Crystal record: CaAgTeI (R-3m)

The starting structure is a calculated one from the Alexandria database (agm005208772).

We optimised the atoms and lattice with plane-wave HSE06+D3 in VASP, keeping the symmetry. For comparison we relaxed it with r2SCAN+D3(BJ) (VASP) and the machine-learned potential PET-MAD-S 1.6+D3(BJ).

Computing times, on virtual CPUs of a shared Intel Xeon server
Method | k-points | One run
HSE06+D3 (VASP) | 4×4×4 | 13 min on 16 CPUs
r2SCAN+D3(BJ) (VASP) | 7×7×7 | 4.4 min on 2 CPUs
r2SCAN (VASP) | 7×7×7 | 11 min on 1 CPU
rMS-RPBEl (VASP) | 7×7×7 | 8.6 min on 1 CPU
B3PW91 (VASP) | 4×4×4 | 5.7 min on 16 CPUs
PET-MAD-S 1.6+D3(BJ) | n/a | under 1 s on 1 CPU
One run is the wall time to compute the 8-atom cell from scratch, at fixed geometry with those k-points, plus any analysis of its bands, orbitals and charges, which differs between methods. Semilocal runs correct the energies, forces and stresses of HSE06+D3 (VASP) for a coarse k-mesh, and a single run's time leaves them out.

Spin-orbit coupling is left out of the properties listed below, though the crystal holds I and Te. The formation energy's elemental references include the I2 molecule. HSE06+D3 (VASP): In tests on layered crystals, this functional mostly had a layer's own lattice within 1%, but put the layers 2 to 3% too far apart. The HSE06+D3 k-mesh is coarse, which can put its gap about 0.05 eV off.

The crystal is trigonal (R-3m). Its primitive cell in JSON:
{"lattice_angstrom": [[-2.2774, 3.9446, 0.0], [2.2774, 3.9446, 0.0], [-2.2774, -1.3149, -14.6327]], "species": ["Ca", "Ca", "Ag", "Ag", "Te", "Te", "I", "I"], "fractional": [[0.414, 0.1719, 0.7579], [0.586, 0.8281, 0.2421], [0.1859, 0.6283, 0.4424], [0.8141, 0.3717, 0.5576], [0.121, 0.758, 0.637], [0.879, 0.242, 0.363], [0.2919, 0.4162, 0.1243], [0.7081, 0.5838, 0.8757]]}

Band gap (eV): HSE06+D3 gives 2.77, r2SCAN+D3(BJ) gives 2.43
Formation energy (eV/atom): r2SCAN+D3(BJ) gives −1.290, PET-MAD-S 1.6+D3(BJ) gives −1.302
Volume per atom (Å³): HSE06+D3 gives 32.86, r2SCAN+D3(BJ) gives 32.21, PET-MAD-S 1.6+D3(BJ) gives 31.95
Bulk modulus (GPa): PET-MAD-S 1.6+D3(BJ) gives 24

In HSE06+D3 the gap is direct; the valence edge is mainly Te p.

At 0 K, PET-MAD-S 1.6+D3(BJ) finds no imaginary vibration in a supercell of 32 atoms.